Sc2AgAl (Cmcm)

Sc2AgAl was derived from Sc2AgZn (Cmcm) by replacing Zn by Al.

r2SCAN: meta-GGA DFT, gave the structure
HSE06: hybrid DFT, relaxed for itself
PBEsol: plane-wave DFT, relaxed for itself
PET-OMat-S: machine-learned potential, relaxed for itself

Computing times, on virtual CPUs of a shared AMD EPYC server
Method | k-points | One run
r2SCAN | 7×7×8 | 55 s on 1 CPU
PBEsol | 7×7×8 | 44 s on 1 CPU
r2SCAN+D3(BJ)-ATM | 7×7×8 | 66 s on 1 CPU
HSE06 | 6×6×7 | 70 s on 6 CPUs
HISS | 6×6×7 | 76 s on 6 CPUs
PET-OMat-S | n/a | under 1 s on 1 CPU
One run is the wall time to compute the 8-atom cell from scratch, at fixed geometry with those k-points, plus any analysis of its bands, orbitals and charges, which differs between methods.

HSE06 tends to make a metal's bands too wide and its moments too large, so a GGA is often nearer to measurement. The density of states is a broadened average over interpolated bands, and can be 20% or more from the value at the Fermi level itself.

data_Sc2AgAl
_symmetry_space_group_name_H-M 'Cmcm'
_symmetry_Int_Tables_number 63
_cell_length_a 6.928
_cell_length_b 9.654
_cell_length_c 4.728
_cell_angle_alpha 90
_cell_angle_beta 90
_cell_angle_gamma 90
loop_
_atom_site_label
_atom_site_fract_x
_atom_site_fract_y
_atom_site_fract_z
Sc1 0.242 0.3836 0.25
Al1 0 0.1324 0.25
Ag1 0 0.657 0.25

Property | r2SCAN | HSE06 | PBEsol | PET-OMat-S
Formation energy (eV/atom) | −0.398 | −0.407 | −0.390 | −0.369
Volume per atom (Å³) | 19.76 | 19.91 | 19.25 | 19.99
Density of states at E_F (states/eV per atom) | 0.64 | 0.51 | 0.74 | n/a
Highest phonon at Γ (cm⁻¹) | n/a | n/a | 315 | 306

It has no band gap in r2SCAN, and the states at the Fermi level are mainly Sc d. It has none in HSE06 or HISS either.

At 0 K, PBEsol finds an imaginary vibration in a supercell of 96 atoms, which may only come from too few k-points.